Relaxed structures: Sb2Te3

One point defect at a time was put into strained Sb2Te3: Te vacancy (3-fold site); Te interstitial. The perfect cell has 35 atoms. Its lattice was held, and the atoms relaxed.

Sb2Te3 (R-3m), under +3% of biaxial strain in the (0001) plane, relaxed in PBE+D3(BJ) (VASP):
{"group": "R-3m", "cell": {"a": 4.402, "c": 28.887}, "sites": [["Sb", "6c", 0, 0, 0.3994], ["Te", "3a", 0, 0, 0], ["Te", "6c", 0, 0, 0.2096]]}

A neutral Te vacancy (3-fold site) in Sb2Te3 (R-3m), under +3% of biaxial strain in the (0001) plane, 35-atom cell, relaxed in PBE+D3(BJ) (VASP):
{"group": "R3", "cell": {"a": 11.648, "c": 28.887}, "sites": [["Sb", "3a", 0, 0, 0.5431], ["Sb", "3a", 0, 0, 0.7429], ["Sb", "9b", 0.0428, 0.2368, 0.4106], ["Sb", "9b", 0.0466, 0.2372, 0.2091], ["Sb", "9b", 0.1433, 0.7153, 0.7433], ["Sb", "9b", 0.1486, 0.7128, 0.542], ["Te", "3a", 0, 0, 0.1427], ["Te", "3a", 0, 0, 0.3536], ["Te", "9b", 0.0468, 0.2374, 0.8094], ["Te", "9b", 0.0492, 0.2351, 0.0189], ["Te", "9b", 0.0502, 0.2398, 0.5991], ["Te", "9b", 0.1349, 0.7073, 0.1443], ["Te", "9b", 0.1411, 0.7133, 0.9322], ["Te", "9b", 0.1434, 0.7156, 0.3527]]}

A neutral Te interstitial in Sb2Te3 (R-3m), under +3% of biaxial strain in the (0001) plane, 35-atom cell, relaxed in PBE+D3(BJ) (VASP):
36
Lattice="-8.8048 -7.6252 0 -2.2012 11.4378 0 -6.6036 -1.2709 -9.629" pbc="T T T"
Te -15.401 -1.248 -9.62
Te -13.205 2.627 -9.557
Te -11.09 6.376 -9.557
Te -10.946 -0.983 -9.487
Te -8.958 9.93 -9.533
Sb -13.155 -2.591 -7.856
Sb -6.55 1.12 -7.827
Sb -10.859 1.482 -7.784
Sb -15.379 1.266 -7.747
Sb -13.207 5.113 -7.654
Sb -8.891 5.207 -7.71
Sb -8.857 -2.574 -7.578
Te -6.57 3.627 -6.374
Te -12.961 0.063 -6.344
Te -4.424 -0.01 -6.063
Te -8.739 0.087 -6.077
Te -11.086 -3.813 -5.984
Te -10.98 3.948 -5.982
Te -8.795 7.692 -5.996
Te -5.858 7.641 -3.773
Te -10.956 -1.298 -3.592
Te -7.009 5.132 -3.646
Te -8.795 -5.044 -3.539
Te -6.58 -1.093 -3.506
Te -8.936 2.461 -3.461
Te -4.337 2.513 -3.491
Te -13.161 2.766 -3.457
Sb -8.768 -2.466 -1.952
Sb -4.387 5.037 -1.903
Sb -11.106 1.19 -1.849
Sb -6.651 1.356 -1.803
Sb -2.175 1.428 -1.822
Sb -9.107 4.942 -1.687
Sb -4.487 -2.144 -1.638
Te -6.524 -3.835 -0.083
Te -2.152 4.028 -0.07
